Relaxed structures: Ti2SiGe3

In Ti2SiGe3, a fraction x of the Si atoms was replaced by Ta. Every composition used one cell of 12 atoms with 2 of these sites, and the atoms and the lattice relaxed.

Ti2SiGe3 (P2/c), relaxed in LAK (VASP):
{"group": "P2/c", "cell": {"a": 4.99, "b": 8.573, "c": 5.047, "beta": 119.47}, "sites": [["Ge", "2e", 0, 0.2129, 0.25], ["Ge", "2f", 0.5, 0.0433, 0.25], ["Ge", "2f", 0.5, 0.296, 0.75], ["Si", "2e", 0, 0.4652, 0.75], ["Ti", "2e", 0, 0.1263, 0.75], ["Ti", "2f", 0.5, 0.3787, 0.25]]}

Ti2SiGe3 (P2/c), relaxed in BLYP (SIESTA):
{"group": "P2/c", "cell": {"a": 5.112, "b": 8.893, "c": 5.116, "beta": 119.04}, "sites": [["Ge", "2e", 0, 0.2045, 0.25], ["Ge", "2f", 0.5, 0.0502, 0.75], ["Ge", "2f", 0.5, 0.3025, 0.25], ["Si", "2e", 0, 0.4581, 0.75], ["Ti", "2e", 0, 0.1296, 0.75], ["Ti", "2f", 0.5, 0.3794, 0.75]]}

Ti4TaSiGe6 (P2), relaxed in LAK (VASP):
{"group": "P2", "cell": {"a": 5.052, "b": 8.598, "c": 5.134, "beta": 118.55}, "sites": [["Ge", "1a", 0, 0.2268, 0], ["Ge", "1b", 0, 0.7808, 0.5], ["Ge", "1c", 0.5, 0.045, 0], ["Ge", "1c", 0.5, 0.69, 0], ["Ge", "1d", 0.5, 0.3088, 0.5], ["Ge", "1d", 0.5, 0.9596, 0.5], ["Si", "1a", 0, 0.5427, 0], ["Ta", "1b", 0, 0.4493, 0.5], ["Ti", "1a", 0, 0.8854, 0], ["Ti", "1b", 0, 0.11, 0.5], ["Ti", "1c", 0.5, 0.3722, 0], ["Ti", "1d", 0.5, 0.6293, 0.5]]}

Ti4TaSiGe6 (P2), relaxed in BLYP (SIESTA):
{"group": "P2", "cell": {"a": 5.18, "b": 8.84, "c": 5.187, "beta": 118.91}, "sites": [["Ge", "1a", 0, 0.2248, 0], ["Ge", "1b", 0, 0.7803, 0.5], ["Ge", "1c", 0.5, 0.0489, 0], ["Ge", "1c", 0.5, 0.6859, 0], ["Ge", "1d", 0.5, 0.3172, 0.5], ["Ge", "1d", 0.5, 0.9544, 0.5], ["Si", "1a", 0, 0.5419, 0], ["Ta", "1b", 0, 0.4452, 0.5], ["Ti", "1a", 0, 0.8883, 0], ["Ti", "1b", 0, 0.1125, 0.5], ["Ti", "1c", 0.5, 0.3717, 0], ["Ti", "1d", 0.5, 0.6289, 0.5]]}

Ti2TaGe3 (P2/c), unstable to distortion according to a learned potential, relaxed in LAK (VASP):
{"group": "P2/c", "cell": {"a": 5.25, "b": 8.753, "c": 5.194, "beta": 119.11}, "sites": [["Ge", "2e", 0, 0.2469, 0.25], ["Ge", "2f", 0.5, 0.0366, 0.25], ["Ge", "2f", 0.5, 0.3446, 0.75], ["Ta", "2e", 0, 0.4277, 0.75], ["Ti", "2e", 0, 0.0961, 0.75], ["Ti", "2f", 0.5, 0.3471, 0.25]]}

Ti2TaGe3 (P2/c), unstable to distortion according to a learned potential, relaxed in BLYP (SIESTA):
{"group": "P2/c", "cell": {"a": 5.332, "b": 8.94, "c": 5.248, "beta": 119.32}, "sites": [["Ge", "2e", 0, 0.2515, 0.25], ["Ge", "2f", 0.5, 0.0399, 0.25], ["Ge", "2f", 0.5, 0.3485, 0.75], ["Ta", "2e", 0, 0.4253, 0.75], ["Ti", "2e", 0, 0.0961, 0.75], ["Ti", "2f", 0.5, 0.3473, 0.25]]}
